Relaxed structures: BaIrO3

In BaIrO3, one Ba atom in 6 (10-fold site) was replaced by Ca, Gd or Lu. All runs used one cell of 30 atoms, in which the atoms and the lattice relaxed.

BaIrO3 (C2/c), relaxed in PBEsol:
{"group": "C2/c", "cell": {"a": 5.679, "b": 9.856, "c": 14.346, "beta": 92.19}, "sites": [["Ba", "4e", 0, 0.0018, 0.75], ["Ba", "8f", 0.0093, 0.3357, 0.0953], ["Ir", "4a", 0, 0, 0], ["Ir", "8f", 0.0112, 0.3327, 0.6536], ["O", "4e", 0, 0.4825, 0.75], ["O", "8f", 0.0377, 0.1531, 0.5884], ["O", "8f", 0.1917, 0.095, 0.4049], ["O", "8f", 0.2011, 0.4194, 0.9462], ["O", "8f", 0.2246, 0.2604, 0.7582]]}

Ca substituting for Ba (10-fold site) in BaIrO3 (C2/c), 1 in 6, relaxed in PBEsol:
30
Lattice="-5.6759 0 0.066 -2.8379 4.8895 0.033 0.4923 0 -14.2169" pbc="T T T"
O -3.607 0.865 -13.461
O -0.686 0.885 -12.881
O -2.133 3.379 -12.942
Ba -5.196 3.259 -12.757
Ir -2.373 1.603 -12.024
O -3.736 2.3 -10.725
O -2.469 0.122 -10.63
Ba -2.469 4.836 -10.63
O -1.201 2.3 -10.534
Ir -2.564 1.603 -9.236
O -4.251 0.885 -8.379
Ba -5.418 3.259 -8.437
O -2.805 3.379 -8.317
O -1.331 0.865 -7.799
Ir -8.213 4.88 -6.945
O -6.566 3.997 -6.297
Ba -2.549 1.638 -5.682
O -5.146 1.416 -5.603
O -3.636 4.084 -5.521
Ir -5.373 3.28 -4.856
O -6.803 2.57 -3.652
Ca -5.553 0.188 -3.488
O -5.553 4.775 -3.488
O -4.303 2.57 -3.324
Ir -5.733 3.28 -2.121
O -7.469 4.084 -1.456
O -5.96 1.416 -1.373
Ba -2.881 1.638 -1.36
O -4.539 3.997 -0.679
Ir -2.893 4.88 -0.031

Gd substituting for Ba (10-fold site) in BaIrO3 (C2/c), 1 in 6, spin-polarized, relaxed in PBEsol:
30
Lattice="-5.6806 0 0.0925 -2.8403 4.8904 0.0463 0.5585 0 -14.2501" pbc="T T T"
O -3.573 0.84 -13.472
O -2.082 3.347 -12.99
O -0.64 0.862 -12.89
Ba -5.157 3.244 -12.743
Ir -2.336 1.582 -12.038
O -3.687 2.284 -10.727
O -2.421 0.107 -10.641
O -1.156 2.284 -10.555
Ba -2.421 4.812 -10.641
Ir -2.506 1.582 -9.245
O -4.203 0.862 -8.392
Ba -5.367 3.244 -8.447
O -2.761 3.347 -8.292
O -1.27 0.84 -7.811
Ir -8.146 4.871 -6.915
O -6.473 4.02 -6.292
Ba -2.513 1.675 -5.77
O -5.07 1.405 -5.568
O -3.575 4.155 -5.434
Ir -5.326 3.291 -4.83
O -6.776 2.504 -3.667
Gd -5.541 0.355 -3.47
O -5.541 4.809 -3.47
O -4.306 2.504 -3.273
Ir -5.756 3.291 -2.11
O -7.507 4.155 -1.506
O -6.012 1.405 -1.372
Ba -2.888 1.675 -1.262
O -4.609 4.02 -0.648
Ir -2.936 4.871 -0.025

Lu substituting for Ba (10-fold site) in BaIrO3 (C2/c), 1 in 6, relaxed in PBEsol:
30
Lattice="-5.6983 0.0145 0.1031 -2.8613 4.905 0.063 0.5875 -0.0344 -14.1416" pbc="T T T"
O -3.589 0.827 -13.362
O -2.045 3.309 -12.94
O -0.63 0.797 -12.778
Ba -5.162 3.225 -12.626
Ir -2.323 1.561 -11.947
O -3.666 2.274 -10.635
O -2.411 0.086 -10.55
O -1.133 2.254 -10.472
Ba -2.4 4.794 -10.544
Ir -2.489 1.561 -9.156
Ba -5.36 3.241 -8.355
O -4.205 0.885 -8.293
O -2.716 3.334 -8.217
O -1.263 0.775 -7.725
Ir -8.161 4.864 -6.808
O -6.46 4.056 -6.206
Ba -2.566 1.659 -5.722
O -5.176 1.357 -5.444
O -3.531 4.102 -5.333
Ir -5.306 3.277 -4.778
O -6.81 2.537 -3.645
Lu -5.798 0.448 -3.397
O -5.272 4.824 -3.421
O -4.389 2.406 -3.215
Ir -5.792 3.331 -2.091
O -7.553 4.292 -1.583
O -6.146 1.46 -1.352
Ba -2.951 1.719 -1.245
O -4.641 4.04 -0.638
Ir -0.117 0 -0.103
